Relaxed structures: La4Zr3O12

In La4Zr3O12, a fraction x of the Zr atoms was replaced by Si. Every composition used one cell of 19 atoms with 3 of these sites, and the atoms and the lattice relaxed.

La4Zr2SiO12 (R-3), relaxed in PBEsol (VASP):
{"group": "R-3", "cell": {"a": 5.63, "c": 25.87}, "sites": [["La", "6c", 0, 0, 0.1349], ["La", "6c", 0, 0, 0.2855], ["O", "18f", 0.0223, 0.5891, 0.8773], ["O", "18f", 0.0279, 0.5743, 0.7057], ["Si", "3a", 0, 0, 0], ["Zr", "6c", 0, 0, 0.4214]]}

La4ZrSi2O12 (R-3), relaxed in PBEsol (VASP):
{"group": "R-3", "cell": {"a": 5.398, "c": 26.309}, "sites": [["La", "6c", 0, 0, 0.137], ["La", "6c", 0, 0, 0.2823], ["O", "18f", 0.0078, 0.4579, 0.1211], ["O", "18f", 0.0238, 0.4731, 0.2885], ["Si", "6c", 0, 0, 0.4221], ["Zr", "3a", 0, 0, 0]]}

La4Si3O12 (R-3m), unstable to distortion according to a learned potential, relaxed in r2SCAN (VASP):
{"group": "R-3m", "cell": {"a": 5.265, "c": 25.777}, "sites": [["La", "6c", 0, 0, 0.1332], ["La", "6c", 0, 0, 0.2885], ["O", "18h", 0.006, 0.503, 0.7068], ["O", "18h", 0.006, 0.503, 0.1194], ["Si", "3a", 0, 0, 0], ["Si", "6c", 0, 0, 0.4222]]}

La4Si3O12 (R-3m), unstable to distortion according to a learned potential, relaxed in PBEsol (VASP):
{"group": "R-3m", "cell": {"a": 5.239, "c": 25.622}, "sites": [["La", "6c", 0, 0, 0.1336], ["La", "6c", 0, 0, 0.2882], ["O", "18h", 0.0034, 0.5017, 0.1199], ["O", "18h", 0.0045, 0.5023, 0.707], ["Si", "3a", 0, 0, 0], ["Si", "6c", 0, 0, 0.4219]]}
